Orthorhombic InB6P7 from first principles

This crystal was derived from AlB6N7 (Fmm2; itself made from BN by substitution) by replacing Al by In, then replacing N by P.

How was it computed?
Structure relaxed by PBE+D3(BJ) in the program VASP.

Computing times, on virtual CPUs of a shared server
Method | k-points | One run
PBE+D3(BJ) (VASP) | 7×7×7 | 3.5 min on 2 CPUs
One run is the wall time to compute the 14-atom cell from scratch, at fixed geometry with those k-points, plus any analysis of its bands, orbitals and charges, which differs between methods.

A machine-learned potential finds that this structure, once disturbed, distorts and gains at least 432 meV per atom. The density of states is a broadened average over interpolated bands, and can be 20% or more from the value at the Fermi level itself. The formation energy's elemental references include orthorhombic P.

Where are the atoms?
data_InB6P7
_symmetry_space_group_name_H-M 'Fmm2'
_symmetry_Int_Tables_number 42
_cell_length_a 6.95
_cell_length_b 23.551
_cell_length_c 5.726
_cell_angle_alpha 90
_cell_angle_beta 90
_cell_angle_gamma 90
loop_
_atom_site_label
_atom_site_fract_x
_atom_site_fract_y
_atom_site_fract_z
B1 0 0.2129 0.2182
B2 0 0.3465 0.2154
B3 0 0.0778 0.212
P1 0 0.2804 0.3888
P2 0 0.1453 0.3897
P3 0 0.4105 0.3971
P4 0 0 0.3081
In1 0 0 0.7164

What does the calculation predict?
Formation energy (eV/atom): PBE+D3(BJ) gives 0.170
Volume per atom (Å³): PBE+D3(BJ) gives 16.73
Density of states within 0.4 eV of E_F (states/eV per atom): PBE+D3(BJ) gives 0.07

It has no band gap in PBE+D3(BJ), and the states at the Fermi level are mainly P p and B p.

What is known of its stability?
In PBE+D3(BJ) it is unstable against its elements.